Tetragonal Ag4SbAs from first principles

This crystal was derived from Cu4SbAs (P4mm; itself made from Cu2Sb by substitution) by replacing Cu by Ag.

How was it computed?
Structure relaxed by PBE in the program GPAW. Relaxed separately: the machine-learned potential PET-MAD-S 1.6.

Computing times, on virtual CPUs of a shared server
Method | k-points | One run
PBE (GPAW) | 9×9×6 | 2.4 min on 4 CPUs
PET-MAD-S 1.6 | n/a | under 1 s on 1 CPU
One run is the wall time to compute the 6-atom cell from scratch, at fixed geometry with those k-points, plus any analysis of its bands, orbitals and charges, which differs between methods.

The density of states is a broadened average over interpolated bands, and can be 20% or more from the value at the Fermi level itself.

Where are the atoms?
The crystal is tetragonal (P4mm). Its primitive cell in JSON:
{"lattice_angstrom": [[4.2531, 0.0, 0.0], [0.0, -4.2531, 0.0], [0.0, 0.0, -6.7669]], "species": ["Ag", "Ag", "Ag", "Ag", "As", "Sb"], "fractional": [[0.0, 0.5, 0.0083], [0.5, 0.0, 0.0083], [0.5, 0.5, 0.6912], [0.0, 0.0, 0.2989], [0.5, 0.5, 0.2877], [0.0, 0.0, 0.7056]]}

What is known of its stability?
At 0 K, PET-MAD-S 1.6 finds no imaginary vibration in a supercell of 48 atoms. In PBE it is unstable against its elements.

What does the calculation predict?
Method | Formation energy (eV/atom) | Volume per atom (Å³) | Bulk modulus (GPa) | Density of states at E_F (states/eV per atom)
PBE | 0.095 | 20.40 | n/a | 0.42
PET-MAD-S 1.6 | 0.146 | 19.70 | 72 | n/a

It has no band gap in PBE.